Relaxed structures: SrSnTi2Se6

Hydrostatic pressure was applied to SrSnTi2Se6. The atoms and the lattice relaxed at each pressure.

SrSnTi2Se6 (P4/mmm), at 1.5 GPa, relaxed in PBE (GPAW):
{"group": "P4/mmm", "cell": {"a": 4.97, "c": 9.932}, "sites": [["Se", "1a", 0, 0, 0], ["Se", "1b", 0, 0, 0.5], ["Se", "4i", 0, 0.5, 0.2435], ["Sn", "1c", 0.5, 0.5, 0], ["Sr", "1d", 0.5, 0.5, 0.5], ["Ti", "2g", 0, 0, 0.2498]]}

SrSnTi2Se6 (P4/mmm), at 3 GPa, relaxed in PBE (GPAW):
{"group": "P4/mmm", "cell": {"a": 4.935, "c": 9.866}, "sites": [["Se", "1a", 0, 0, 0], ["Se", "1b", 0, 0, 0.5], ["Se", "4i", 0, 0.5, 0.2435], ["Sn", "1c", 0.5, 0.5, 0], ["Sr", "1d", 0.5, 0.5, 0.5], ["Ti", "2g", 0, 0, 0.25]]}

SrSnTi2Se6 (P4/mmm), at 4.5 GPa, relaxed in PBE (GPAW):
{"group": "P4/mmm", "cell": {"a": 4.903, "c": 9.804}, "sites": [["Se", "1a", 0, 0, 0], ["Se", "1b", 0, 0, 0.5], ["Se", "4i", 0, 0.5, 0.2434], ["Sn", "1c", 0.5, 0.5, 0], ["Sr", "1d", 0.5, 0.5, 0.5], ["Ti", "2g", 0, 0, 0.2501]]}

SrSnTi2Se6 (P4/mmm), at 6 GPa, relaxed in PBE (GPAW):
{"group": "P4/mmm", "cell": {"a": 4.874, "c": 9.748}, "sites": [["Se", "1a", 0, 0, 0], ["Se", "1b", 0, 0, 0.5], ["Se", "4i", 0, 0.5, 0.2434], ["Sn", "1c", 0.5, 0.5, 0], ["Sr", "1d", 0.5, 0.5, 0.5], ["Ti", "2g", 0, 0, 0.2503]]}
